Relaxed structures: CrCTe

Biaxial strain was applied to CrCTe in the (010) plane. Positive strain is tensile. Indices refer to the conventional cell of the ordered crystal (Pmn21). The atoms and the rest of the lattice relaxed, so that the only stress is the imposed one.

CrCTe (Pmn21), -2% biaxial strain in the (010) plane, spin-polarized, relaxed in PBE (VASP):
{"group": "Pmn2_1", "cell": {"a": 3.326, "b": 4.813, "c": 5.673}, "sites": [["C", "2a", 0, 0.9336, 0.3706], ["Cr", "2a", 0, 0.8941, 0.0175], ["Te", "2a", 0, 0.5841, 0.6119]]}

CrCTe (Pmn21), -1% biaxial strain in the (010) plane, spin-polarized, relaxed in PBE (VASP):
{"group": "Pmn2_1", "cell": {"a": 3.359, "b": 4.756, "c": 5.731}, "sites": [["C", "2a", 0, 0.9358, 0.3702], ["Cr", "2a", 0, 0.8939, 0.018], ["Te", "2a", 0, 0.5838, 0.6117]]}

CrCTe (Pmn21), +1% biaxial strain in the (010) plane, spin-polarized, relaxed in PBE (VASP):
{"group": "Pmn2_1", "cell": {"a": 3.427, "b": 4.664, "c": 5.847}, "sites": [["C", "2a", 0, 0.9395, 0.3697], ["Cr", "2a", 0, 0.8952, 0.0188], ["Te", "2a", 0, 0.5833, 0.6115]]}

CrCTe (Pmn21), +2% biaxial strain in the (010) plane, spin-polarized, relaxed in PBE (VASP):
{"group": "Pmn2_1", "cell": {"a": 3.461, "b": 4.631, "c": 5.905}, "sites": [["C", "2a", 0, 0.941, 0.3696], ["Cr", "2a", 0, 0.8968, 0.0191], ["Te", "2a", 0, 0.5837, 0.6113]]}

CrCTe (Pmn21), +2% biaxial strain in the (010) plane, other dimensions held, spin-polarized, relaxed in PBE (VASP):
{"group": "Pmn2_1", "cell": {"a": 3.461, "b": 4.706, "c": 5.905}, "sites": [["C", "2a", 0, 0.9407, 0.3702], ["Cr", "2a", 0, 0.8983, 0.0194], ["Te", "2a", 0, 0.586, 0.6104]]}
